Monoclinic Ge2Mg2Se2STe from first principles

Ge2Mg2Se2STe was derived from Pb2Sn2S3Te (Cm; itself made from PbS by substitution) by replacing Pb by Ge, then replacing Sn by Mg, then replacing 66.7% of the S by Se in an ordered pattern.

HSE06: hybrid DFT (VASP), gave the structure
r2SCAN: meta-GGA DFT (VASP), relaxed for itself
B3LYP: hybrid DFT (VASP), at the HSE06 geometry

Computing times, on virtual CPUs of a shared Intel Xeon server
Method | k-points | One run
HSE06 (VASP) | 3×3×2 | 7.9 min on 2 CPUs
r2SCAN (VASP) | 7×7×4 | 4.4 min on 2 CPUs
B3LYP (VASP) | 4×4×2 | 3.4 min on 12 CPUs
One run is the wall time to compute the 8-atom cell from scratch, at fixed geometry with those k-points, plus any analysis of its bands, orbitals and charges, which differs between methods. Semilocal runs correct the energies, forces and stresses of HSE06 (VASP) for a coarse k-mesh, and a single run's time leaves them out.

Spin-orbit coupling is left out of the properties listed below, though the crystal holds Te. The formation energy's elemental references include the S8 molecule. Optical values are for the mean permittivity over polarisations, from direct transitions, broadened by 0.1 eV or more, and lack excitons, local fields and phonons. They have a k-mesh of their own (10×10×6), which can leave them a few per cent off. For B3LYP they come from the transitions of r2SCAN, all moved by the difference between the direct gaps, which can jump by a few tenths of an eV where that gap changes its k-point or its bands. For HSE06 they come from its own bands, often on a coarser mesh. The onset of absorption is not the band gap. In tests on known crystals, it was typically 23% too low in PBEsol and 8% too low in r2SCAN, but 9% too high with the hybrid HSE06. In tests on transparent crystals, the index at 589 nm was typically 11% too high in PBEsol and 6% too high in r2SCAN, and 3 or 4% off with the hybrid HSE06. B3LYP is a global hybrid with parameters that were fitted to molecules. The HSE06 k-mesh is coarse, which can put its gap about 0.1 eV off.

The crystal is monoclinic (Cm). Its primitive cell in extended XYZ format, in Å:
8
Lattice="6.7037 -1.9717 0.139 6.7037 1.9717 0.139 -1.0773 0 6.8395" pbc="T T T"
Se 1.051 0 2.493
Se 10.952 0 4.378
S 4.723 0 1.085
Mg 6.077 0 3.341
Mg 2.93 0 5.5
Te 7.408 0 5.968
Ge 0.13 0 0.174
Ge 9.884 0 1.972

Property | Method and value
Band gap (eV) | HSE06 gives 1.17, r2SCAN gives 0.97, B3LYP gives 1.63
Formation energy (eV/atom) | HSE06 gives −0.678, r2SCAN gives −0.703
Volume per atom (Å³) | HSE06 gives 22.67, r2SCAN gives 22.95
Onset of strong absorption (10 per μm), in eV | HSE06 gives 2.20, r2SCAN gives 1.89, B3LYP gives 2.50
Reflectance at 589 nm (%) | HSE06 gives 40.4, r2SCAN gives 45.9, B3LYP gives 35.1
Refractive index at 589 nm | HSE06 gives 4.47, r2SCAN gives 4.91, B3LYP gives 3.90

In HSE06 the gap is indirect.

Its HSE06 energy of mixing from Ge2Mg2S3Te and Ge2Mg2Se3Te in the Cm structure is +8 meV/atom.